Relaxed structures: Mg2STe

Hydrostatic pressure was applied to Mg2STe. The atoms and the lattice relaxed at each pressure.

Mg2STe (P4/mmm), at 2 GPa, relaxed in r2SCAN (VASP):
{"group": "P4/mmm", "cell": {"a": 3.942, "c": 5.531}, "sites": [["Mg", "1a", 0, 0, 0], ["Mg", "1d", 0.5, 0.5, 0.5], ["S", "1b", 0, 0, 0.5], ["Te", "1c", 0.5, 0.5, 0]]}

Mg2STe (P4/mmm), at 2 GPa, relaxed in PBEsol (VASP):
{"group": "P4/mmm", "cell": {"a": 3.922, "c": 5.506}, "sites": [["Mg", "1a", 0, 0, 0], ["Mg", "1d", 0.5, 0.5, 0.5], ["S", "1b", 0, 0, 0.5], ["Te", "1c", 0.5, 0.5, 0]]}

Mg2STe (P4/mmm), at 4 GPa, relaxed in r2SCAN (VASP):
{"group": "P4/mmm", "cell": {"a": 3.906, "c": 5.482}, "sites": [["Mg", "1a", 0, 0, 0], ["Mg", "1d", 0.5, 0.5, 0.5], ["S", "1b", 0, 0, 0.5], ["Te", "1c", 0.5, 0.5, 0]]}

Mg2STe (P4/mmm), at 4 GPa, relaxed in PBEsol (VASP):
{"group": "P4/mmm", "cell": {"a": 3.886, "c": 5.457}, "sites": [["Mg", "1a", 0, 0, 0], ["Mg", "1d", 0.5, 0.5, 0.5], ["S", "1b", 0, 0, 0.5], ["Te", "1c", 0.5, 0.5, 0]]}

Mg2STe (P4/mmm), at 8 GPa, relaxed in r2SCAN (VASP):
{"group": "P4/mmm", "cell": {"a": 3.844, "c": 5.399}, "sites": [["Mg", "1a", 0, 0, 0], ["Mg", "1d", 0.5, 0.5, 0.5], ["S", "1b", 0, 0, 0.5], ["Te", "1c", 0.5, 0.5, 0]]}

Mg2STe (P4/mmm), at 8 GPa, relaxed in PBEsol (VASP):
{"group": "P4/mmm", "cell": {"a": 3.824, "c": 5.373}, "sites": [["Mg", "1a", 0, 0, 0], ["Mg", "1d", 0.5, 0.5, 0.5], ["S", "1b", 0, 0, 0.5], ["Te", "1c", 0.5, 0.5, 0]]}
